Relaxed structures: Hf3Pt4Si4

In Hf3Pt4Si4, one Si atom in 12 (next to 3 Hf and 6 Pt) was replaced by Ni or Ge. All runs used one cell of 33 atoms, in which the atoms and the lattice relaxed.

Hf3Pt4Si4 (C2/m), relaxed in r2SCAN:
{"group": "C2/m", "cell": {"a": 7.863, "b": 12.991, "c": 4.002, "beta": 120.59}, "sites": [["Hf", "2a", 0, 0, 0], ["Hf", "4h", 0, 0.3804, 0.5], ["Pt", "8j", 0.2066, 0.1721, 0.7066], ["Si", "4g", 0, 0.2135, 0], ["Si", "4i", 0.1848, 0.5, 0.1847]]}

Hf3Pt4Si4 (C2/m), relaxed in PBEsol:
{"group": "C2/m", "cell": {"a": 7.825, "b": 12.955, "c": 3.985, "beta": 120.61}, "sites": [["Hf", "2a", 0, 0, 0], ["Hf", "4h", 0, 0.381, 0.5], ["Pt", "8j", 0.206, 0.1724, 0.706], ["Si", "4g", 0, 0.2139, 0], ["Si", "4i", 0.1855, 0.5, 0.1853]]}

Hf3Pt4Si4 (C2/m), relaxed in HSE06:
{"group": "C2/m", "cell": {"a": 7.856, "b": 12.975, "c": 4.005, "beta": 120.65}, "sites": [["Hf", "2a", 0, 0, 0], ["Hf", "4h", 0, 0.3798, 0.5], ["Pt", "8j", 0.2065, 0.1727, 0.7065], ["Si", "4g", 0, 0.2133, 0], ["Si", "4i", 0.1848, 0.5, 0.1846]]}

Ni substituting for Si (next to 3 Hf and 6 Pt) in Hf3Pt4Si4 (C2/m), 1 in 12, relaxed in r2SCAN:
33
Lattice="-1.9886 -3.4202 6.4796 1.9886 3.4202 6.4796 -7.9561 6.8413 0" pbc="T T T"
Hf -3.989 3.408 1.563
Pt -2.003 1.42 2.211
Pt -5.974 5.434 2.195
Si -7.963 6.823 2.736
Si -5.95 3.402 3.677
Si -1.989 3.421 3.688
Pt 0.001 1.938 4.208
Pt -7.953 4.82 4.215
Pt -3.98 4.903 4.208
Pt -3.92 2.149 4.385
Hf -2.031 -0.007 4.844
Hf -5.967 6.841 4.889
Si -0.011 1.219 6.443
Hf -5.987 3.432 6.444
Si -7.958 5.573 6.445
Si -3.967 5.622 6.443
Si -3.977 8.109 6.445
Si -3.958 -1.226 6.495
Si -3.997 1.226 6.495
Hf -1.989 3.421 6.896
Hf -1.978 0.013 8.043
Hf -5.967 6.841 8.011
Pt -3.964 2.001 8.69
Pt -0.002 2.024 8.653
Pt -7.949 4.828 8.675
Pt -3.977 4.817 8.653
Si -5.96 3.439 9.216
Ni -1.989 3.421 9.479
Si -0.017 0.019 10.156
Pt -5.97 5.442 10.695
Pt -2.047 1.271 10.865
Hf -3.936 3.428 11.323
Hf -7.936 6.83 12.924

Ni substituting for Si (next to 3 Hf and 6 Pt) in Hf3Pt4Si4 (C2/m), 1 in 12, relaxed in PBEsol:
33
Lattice="-1.9786 -3.4014 6.4606 1.9786 3.4014 6.4606 -7.9168 6.8042 0" pbc="T T T"
Hf -3.966 3.382 1.554
Pt -1.987 1.407 2.214
Pt -5.943 5.407 2.196
Si -7.923 6.787 2.738
Si -5.922 3.381 3.657
Si -1.979 3.402 3.68
Pt 0.005 1.937 4.197
Pt -7.909 4.791 4.201
Pt -3.963 4.867 4.197
Pt -3.912 2.132 4.361
Hf -2.027 -0.009 4.835
Hf -5.938 6.804 4.889
Si -0.012 1.22 6.426
Hf -5.952 3.414 6.43
Si -7.927 5.54 6.428
Si -3.947 5.584 6.426
Si -3.949 8.068 6.428
Si -3.94 -1.225 6.479
Si -3.976 1.226 6.479
Hf -1.979 3.402 6.823
Hf -1.972 0.02 8.014
Hf -5.938 6.804 7.978
Pt -0.001 2.017 8.634
Pt -3.958 4.787 8.634
Pt -3.951 1.996 8.674
Pt -7.911 4.8 8.656
Si -5.931 3.42 9.199
Ni -1.979 3.402 9.442
Si -0.015 0.022 10.118
Pt -5.945 5.416 10.662
Pt -2.025 1.27 10.821
Hf -3.91 3.411 11.296
Hf -7.903 6.792 12.891

Ni substituting for Si (next to 3 Hf and 6 Pt) in Hf3Pt4Si4 (C2/m), 1 in 12, relaxed in HSE06:
33
Lattice="-1.9904 -3.4211 6.4654 1.9904 3.4211 6.4654 -7.9552 6.8385 0" pbc="T T T"
Hf -3.988 3.41 1.567
Pt -2.001 1.425 2.212
Pt -5.971 5.435 2.196
Si -7.963 6.816 2.728
Si -5.95 3.406 3.678
Si -1.988 3.42 3.676
Pt -0.001 1.934 4.19
Pt -7.952 4.814 4.206
Pt -3.976 4.905 4.19
Pt -3.91 2.155 4.362
Hf -2.035 -0.008 4.818
Hf -5.966 6.839 4.87
Si -0.019 1.219 6.431
Hf -5.972 3.434 6.43
Si -7.953 5.573 6.432
Si -3.958 5.621 6.431
Si -3.978 8.106 6.432
Si -3.957 -1.229 6.474
Si -4 1.226 6.474
Hf -1.988 3.42 6.894
Hf -1.979 0.008 8.032
Hf -5.966 6.839 8.005
Pt -3.966 1.994 8.677
Pt 0.006 2.015 8.652
Pt -7.951 4.822 8.661
Pt -3.983 4.825 8.652
Si -5.959 3.441 9.193
Ni -1.988 3.42 9.44
Si -0.017 0.012 10.143
Pt -5.97 5.443 10.671
Pt -2.057 1.264 10.827
Hf -3.932 3.427 11.284
Hf -7.95 6.823 12.896

Ge substituting for Si (next to 3 Hf and 6 Pt) in Hf3Pt4Si4 (C2/m), 1 in 12, relaxed in r2SCAN:
33
Lattice="-2.0059 -3.3911 6.5067 2.0059 3.3911 6.5067 -8.0231 6.7819 0" pbc="T T T"
Hf -4.019 3.389 1.555
Pt -1.952 1.417 2.223
Pt -6.014 5.38 2.242
Si -8.01 6.774 2.789
Si -6.017 3.393 3.733
Si -2.006 3.391 3.704
Pt -4.001 2.029 4.295
Pt -0.001 1.975 4.27
Pt -8.015 4.789 4.281
Pt -4.01 4.807 4.27
Hf -2.004 -0.003 4.952
Hf -6.017 6.782 4.956
Si -4.011 -1.246 6.503
Si -4.012 1.246 6.503
Si -0.001 1.253 6.506
Hf -10.019 3.389 6.504
Hf -6.027 3.393 6.504
Hf -2.006 3.391 6.47
Si -8.023 5.53 6.511
Si -4.01 5.529 6.506
Si -4.011 8.034 6.511
Hf -1.999 0.002 8.062
Hf -6.017 6.782 8.065
Pt -4.065 1.973 8.729
Pt 0.05 1.968 8.746
Pt -8.026 4.793 8.748
Pt -4.062 4.814 8.746
Si -6.031 3.399 9.296
Ge -2.006 3.391 9.252
Si -0.001 -0.003 10.24
Pt -2.016 1.361 10.801
Pt -6.026 5.384 10.788
Hf -4.014 3.394 11.459

Ge substituting for Si (next to 3 Hf and 6 Pt) in Hf3Pt4Si4 (C2/m), 1 in 12, relaxed in PBEsol:
33
Lattice="-1.9973 -3.3737 6.4875 1.9973 3.3737 6.4875 -7.9881 6.7467 0" pbc="T T T"
Hf -4.001 3.37 1.543
Pt -1.945 1.405 2.222
Pt -5.988 5.356 2.239
Si -7.974 6.739 2.786
Si -5.991 3.375 3.717
Si -1.997 3.373 3.691
Pt -3.985 2.02 4.276
Pt 0 1.97 4.253
Pt -7.98 4.76 4.263
Pt -3.994 4.777 4.253
Hf -1.995 -0.003 4.945
Hf -5.991 6.747 4.949
Si -3.994 -1.245 6.484
Si -3.994 1.244 6.484
Si -0.001 1.251 6.486
Hf -9.977 3.372 6.486
Hf -6 3.374 6.486
Hf -1.997 3.373 6.454
Si -7.988 5.496 6.492
Si -3.993 5.496 6.486
Si -3.994 7.998 6.492
Hf -1.99 0.003 8.031
Hf -5.991 6.747 8.032
Pt -4.046 1.968 8.709
Pt 0.049 1.963 8.723
Pt -7.991 4.764 8.727
Pt -4.042 4.784 8.723
Ge -1.997 3.373 9.23
Si -6.005 3.381 9.274
Si 0 -0.002 10.204
Pt -2.006 1.353 10.763
Pt -5.999 5.36 10.75
Hf -3.996 3.377 11.432

Ge substituting for Si (next to 3 Hf and 6 Pt) in Hf3Pt4Si4 (C2/m), 1 in 12, relaxed in HSE06:
33
Lattice="-2.0071 -3.3855 6.4972 2.0071 3.3855 6.4972 -8.0288 6.7713 0" pbc="T T T"
Hf -4.021 3.383 1.561
Pt -1.955 1.411 2.226
Pt -6.018 5.373 2.248
Si -8.016 6.762 2.783
Si -6.021 3.389 3.733
Si -2.007 3.386 3.695
Pt -4.002 2.026 4.278
Pt -0.004 1.973 4.254
Pt -8.02 4.781 4.268
Pt -4.011 4.798 4.254
Hf -2.004 -0.004 4.936
Hf -6.022 6.771 4.94
Si -4.013 -1.244 6.492
Si -4.015 1.244 6.492
Si 0 1.252 6.497
Hf -10.028 3.385 6.495
Hf -6.03 3.386 6.495
Hf -2.007 3.386 6.46
Si -8.029 5.522 6.503
Si -4.015 5.52 6.497
Si -4.015 8.02 6.503
Hf -2.001 0.003 8.058
Hf -6.022 6.771 8.064
Pt -4.066 1.975 8.723
Pt 0.047 1.965 8.744
Pt -8.032 4.784 8.745
Pt -4.062 4.807 8.744
Ge -2.007 3.386 9.234
Si -6.034 3.395 9.28
Si -8.03 6.768 10.23
Pt -2.02 1.359 10.775
Pt -6.031 5.376 10.765
Hf -4.018 3.389 11.433
